Relaxed structures: CsAuSe3

In CsAuSe3, a fraction x of the Se atoms was replaced by Te. Every composition used one cell of 10 atoms with 6 of these sites, and the atoms and the lattice relaxed.

CsAuSe3 (C2/c), relaxed in r2SCAN:
{"group": "C2/c", "cell": {"a": 6.623, "b": 13.788, "c": 7.713, "beta": 110.6}, "sites": [["Au", "4e", 0, 0.4249, 0.75], ["Cs", "4e", 0, 0.151, 0.75], ["Se", "4e", 0, 0.1915, 0.25], ["Se", "8f", 0.2224, 0.4142, 0.5601]]}

CsAuSe3 (C2/c), relaxed in r2SCAN+D4+SOC:
{"group": "C2/c", "cell": {"a": 6.57, "b": 13.638, "c": 7.613, "beta": 111.19}, "sites": [["Au", "4e", 0, 0.4254, 0.75], ["Cs", "4e", 0, 0.1516, 0.75], ["Se", "4e", 0, 0.1943, 0.25], ["Se", "8f", 0.2195, 0.4138, 0.5562]]}

Cs2Au2TeSe5 (C2), relaxed in PBEsol:
{"group": "C2", "cell": {"a": 6.635, "b": 13.091, "c": 7.597, "beta": 109.54}, "sites": [["Au", "2a", 0, 0.5708, 0], ["Au", "2b", 0, 0.4329, 0.5], ["Cs", "2a", 0, 0.8489, 0], ["Cs", "2b", 0, 0.1473, 0.5], ["Se", "2a", 0, 0.1981, 0], ["Se", "4c", 0.2073, 0.418, 0.2921], ["Se", "4c", 0.2244, 0.5859, 0.8059], ["Te", "2b", 0, 0.7941, 0.5]]}

CsAuTe2Se (C2/c), relaxed in r2SCAN+D4+SOC:
{"group": "C2/c", "cell": {"a": 6.906, "b": 13.504, "c": 8.161, "beta": 106.37}, "sites": [["Au", "4e", 0, 0.4465, 0.75], ["Cs", "4e", 0, 0.1783, 0.75], ["Se", "4e", 0, 0.1919, 0.25], ["Te", "8f", 0.2327, 0.4271, 0.5513]]}

Cs2Au2Te5Se (C2), relaxed in PBEsol:
{"group": "C2", "cell": {"a": 7.028, "b": 13.126, "c": 8.033, "beta": 107.48}, "sites": [["Au", "2a", 0, 0.5593, 0], ["Au", "2b", 0, 0.4459, 0.5], ["Cs", "2a", 0, 0.8308, 0], ["Cs", "2b", 0, 0.1667, 0.5], ["Se", "2a", 0, 0.2037, 0], ["Te", "2b", 0, 0.7866, 0.5], ["Te", "4c", 0.2138, 0.4231, 0.288], ["Te", "4c", 0.2291, 0.5805, 0.7994]]}

CsAuTe3 (C2/c), relaxed in PBEsol:
{"group": "C2/c", "cell": {"a": 7.193, "b": 12.997, "c": 8.023, "beta": 106.22}, "sites": [["Au", "4e", 0, 0.4439, 0.75], ["Cs", "4e", 0, 0.1673, 0.75], ["Te", "4e", 0, 0.2147, 0.25], ["Te", "8f", 0.2213, 0.4232, 0.543]]}
